Relaxed structures: AgAlS2

In AgAlS2, every S atom was replaced by Se or Te. Each began in the structure of AgAlS2, and the atoms and the lattice relaxed within its symmetry.

AgAlS2 (R-3m), relaxed in r2SCAN+D3(BJ)-ATM:
{"group": "R-3m", "cell": {"a": 3.511, "c": 21.82}, "sites": [["Ag", "3a", 0, 0, 0], ["Al", "3b", 0, 0, 0.5], ["S", "6c", 0, 0, 0.1078]]}

AgAlTe2 (R-3m), unstable to distortion according to a learned potential, relaxed in r2SCAN:
{"group": "R-3m", "cell": {"a": 4.095, "c": 24.76}, "sites": [["Ag", "3a", 0, 0, 0], ["Al", "3b", 0, 0, 0.5], ["Te", "6c", 0, 0, 0.1064]]}

AgAlTe2 (R-3m), unstable to distortion according to a learned potential, relaxed in PBEsol:
{"group": "R-3m", "cell": {"a": 4.061, "c": 24.534}, "sites": [["Ag", "3a", 0, 0, 0], ["Al", "3b", 0, 0, 0.5], ["Te", "6c", 0, 0, 0.1062]]}

AgAlTe2 (R-3m), unstable to distortion according to a learned potential, relaxed in r2SCAN+D3(BJ)-ATM:
{"group": "R-3m", "cell": {"a": 4.067, "c": 24.709}, "sites": [["Ag", "3a", 0, 0, 0], ["Al", "3b", 0, 0, 0.5], ["Te", "6c", 0, 0, 0.1062]]}

AgAlSe2 (R-3m), held on the lattice of AgAlS2, relaxed in r2SCAN:
{"group": "R-3m", "cell": {"a": 3.529, "c": 21.861}, "sites": [["Ag", "3a", 0, 0, 0], ["Al", "3b", 0, 0, 0.5], ["Se", "6c", 0, 0, 0.1066]]}

AgAlSe2 (R-3m), held on the lattice of AgAlS2, relaxed in PBEsol:
{"group": "R-3m", "cell": {"a": 3.51, "c": 21.675}, "sites": [["Ag", "3a", 0, 0, 0], ["Al", "3b", 0, 0, 0.5], ["Se", "6c", 0, 0, 0.1064]]}
